Tetragonal Zr4CuGa from first principles

This crystal was modelled from Zr4ZnGa (I422) by replacing Zn by Cu.

How was it computed?
Our DFT code relaxed the cell in r2SCAN, with our DFT code's soft PAW datasets, plane waves to 500 eV, Gaussian smearing of 0.1 eV. A copy was also relaxed with PBEsol (our DFT code).

Computing times, on virtual CPUs of a shared AMD EPYC server
Method | k-points | One run
r2SCAN (our DFT code) | 9×9×9 | 81 s on 1 CPU
PBEsol (our DFT code) | 9×9×9 | 48 s on 1 CPU
SCAN (VASP) | 9×9×9 | not given
TM (VASP) | 9×9×9 | not given
HSE06 (our DFT code) | 7×7×7 | 59 s on 6 CPUs
HISS (our DFT code) | 7×7×7 | 1.7 min on 6 CPUs
One run is the wall time to compute the 6-atom cell from scratch, at fixed geometry with those k-points, plus any analysis of its bands, orbitals and charges, which differs between methods.

The plasma energy is the unscreened one, from the bands' slopes on the Fermi surface, which was sampled on a fine grid of its own, and not on the k-mesh. It is not the plasmon's energy, which is shifted by transitions between bands. Among metals that have been measured, Drude fits to optical data mostly come within 10% of such values for simple and noble metals. They are up to about 40% lower for transition metals and their compounds, and lower still for strongly correlated ones. The mean over directions is a root mean square. The resistivity is only the part that phonons cause in a perfect, ordered crystal, by the Boltzmann equation with harmonic phonons and no thermal expansion. In tests, half of 74 compounds measured 1.1 to 2 times r2SCAN's value, or 1.2 to 2.1 times PBEsol's, in part from their defects. A quarter measured more, carbides often several times as much, and a few about a third less than was computed. With a mean free path under about 3 nm a real metal's resistivity begins to saturate. That is left out, and may be why PBEsol puts titanium's and vanadium's about 25% high. Vanadium's is 60% high in r2SCAN, which makes its coupling too strong. The mean over directions is the inverse of the mean conductivity, and is near a polycrystal's value.

Where are the atoms?
The crystal is tetragonal (I422). Its primitive cell in POSCAR format:
Zr4CuGa
1.0
-3.447 3.447 2.4767
3.447 -3.447 2.4767
3.447 3.447 -2.4767
Cu Ga Zr
1 1 4
Direct
0 0 0
0.5 0.5 0
0.9042 0.4042 0.8084
0.4042 0.5958 0.5
0.5958 0.0958 0.1916
0.0958 0.9042 0.5

What is known of its stability?
At 0 K, r2SCAN finds no imaginary vibration in a supercell of 48 atoms.

What does the calculation predict?
Method | Formation energy (eV/atom) | Volume per atom (Å³) | Resistivity from phonons at 300 K (mean over directions), in μΩ cm | Drude plasma energy (mean over directions), in eV
r2SCAN | −0.322 | 19.62 | 98.8 | 2.49
PBEsol | −0.315 | 18.99 | 96.5 | 2.58

It has no band gap in r2SCAN, and the states at the Fermi level are mainly Zr d. It has none in HSE06 or HISS either.